Relaxed structures: Sn2PtSSe5

The amount of In in a sheet of Sn2PtSSe5 was varied, by putting it in place of one Sn atom (next to 1 S and 5 Se) in cells of 27 and 18 atoms. In each cell the atoms and the in-plane lattice relaxed.

A sheet of Sn2PtSSe5, relaxed in PBEsol (VASP):
9
Lattice="9.8366 -0.0028 0 -0.7104 3.6731 0 0 0 16.2542" pbc="T T F"
Se 0.699 2.04 6.517
Se 4.348 0.841 6.571
Se 6.884 3.237 6.742
Pt 6.295 1.218 8.091
Sn 2.835 2.453 8.093
Sn 0.006 0.001 8.167
S 5.05 2.882 9.322
Se 8.244 1.594 9.627
Se 2.144 0.415 9.743

In substituting for Sn (next to 1 S and 5 Se) in a sheet of Sn2PtSSe5, 16.7% In, relaxed in PBEsol (VASP):
27
Lattice="8.4798 7.288 0 -10.5857 3.6007 0 0 0 16.2542" pbc="T T F"
Se 0.727 2.023 6.516
Se 0.043 5.656 6.493
Se -0.659 9.286 6.493
Se -6.19 4.449 6.573
Se 3.693 4.481 6.573
Se 2.973 8.106 6.573
Se -2.942 3.191 6.716
Se -3.651 6.825 6.716
Se 6.238 6.86 6.716
Sn 0.013 0.018 8.128
Sn -7.046 2.436 8.131
Sn -0.684 3.618 8.128
Pt -4.247 4.825 8.079
Pt 5.636 4.857 8.079
Sn 2.148 6.03 8.131
Sn -1.39 7.262 8.122
Pt 4.919 8.482 8.078
In -7.751 6.032 8.21
S -4.802 2.841 9.326
S -5.473 6.472 9.341
S 4.382 6.491 9.326
Se -1.619 1.57 9.621
Se -2.296 5.203 9.602
Se -2.998 8.834 9.602
Se 0.733 7.673 9.746
Se -8.499 3.953 9.798
Se 1.366 4.081 9.798

In substituting for Sn (next to 1 S and 5 Se) in a sheet of Sn2PtSSe5, 25% In, relaxed in PBEsol (VASP):
18
Lattice="9.9258 0.0498 0 -1.3944 7.2076 0 0 0 16.2542" pbc="T T F"
Se 0.72 2.011 6.487
Se 0.064 5.619 6.477
Se 4.435 0.842 6.572
Se 3.723 4.475 6.57
Se 6.974 3.222 6.728
Se 6.294 6.82 6.716
Sn 0.019 0.011 8.114
Pt 6.37 1.228 8.09
Sn -0.672 3.602 8.118
Pt 5.663 4.837 8.089
Sn 2.175 6.029 8.134
In 2.861 2.422 8.173
S 5.127 2.857 9.349
S 4.409 6.463 9.344
Se 8.306 1.605 9.629
Se 7.605 5.209 9.61
Se 2.096 0.367 9.77
Se 1.386 4.046 9.773
